Computed properties of ScLuF6 (P2/m)

ScLuF6 was modelled from YLuF6 (P2/m; itself made from LuF3 by substitution) by replacing Y by Sc.

Structure relaxed by PBEsol in the program GPAW. Also run on that structure: the hybrid HSE06 (VASP). Relaxed separately: the machine-learned potential SevenNet-l3i5 and LAK (VASP).

Computing times, on virtual CPUs of a shared server
Method | k-points | One run
PBEsol (GPAW) | 6×6×4 | 3 min on 2 CPUs
LAK (VASP) | 6×6×4 | not given
HSE06 (VASP) | 3×4×2 | not given
SevenNet-l3i5 | n/a | under 1 s on 1 CPU
One run is the wall time to compute the 8-atom cell from scratch, at fixed geometry with those k-points, plus any analysis of its bands, orbitals and charges, which differs between methods.

LAK (VASP): With the Lu_3 pseudopotential, Lu's bonds to O and F come out up to about 1% shorter than in all-electron runs with the same functional, and volumes up to 4% smaller. PBEsol (VASP): With the Lu_3 pseudopotential, Lu's bonds to O and F come out up to about 1% shorter than in all-electron runs with the same functional, and volumes up to 4% smaller.

Monoclinic, P2/m (No. 10), with a = 4.164 Å, b = 3.778 Å, c = 6.524 Å, β = 90.2°
F 2n (0.383, 1/2, 0.159), 2m (0.608, 0, 0.325), 1a (0, 0, 0), 1f (0, 1/2, 1/2)
Sc 1d (1/2, 0, 0)
Lu 1h (1/2, 1/2, 1/2)

Lu has 8 F at 2.08 to 2.28 Å; Sc has 8 F at 2.08 to 2.21 Å.

At 0 K, PBEsol finds it unstable, with imaginary vibration at the zone centre (down to 77i cm⁻¹).

Property | Method and value
Band gap (eV) | PBEsol gives 4.90, HSE06 gives 8.03, LAK gives 6.35
Formation energy (eV/atom) | PBEsol gives −3.900, SevenNet-l3i5 gives −4.020, LAK gives −4.405
Volume per atom (Å³) | PBEsol gives 12.83, SevenNet-l3i5 gives 13.16, LAK gives 12.81
Bulk modulus (GPa) | PBEsol gives 99, SevenNet-l3i5 gives 95
Harmonic-mean hole mass (m_e) | LAK gives 2.42
Shear modulus (GPa) | PBEsol gives 44, SevenNet-l3i5 gives 42
Debye temperature from elasticity (K) | PBEsol gives 406, SevenNet-l3i5 gives 396
Highest TO phonon at Γ (cm⁻¹) | PBEsol gives 513, SevenNet-l3i5 gives 481

In PBEsol the gap is nearly direct; the conduction edge is mainly Sc d. In VASP, PBEsol gives a band gap of 5.57 eV and a volume per atom of 12.56 Å³.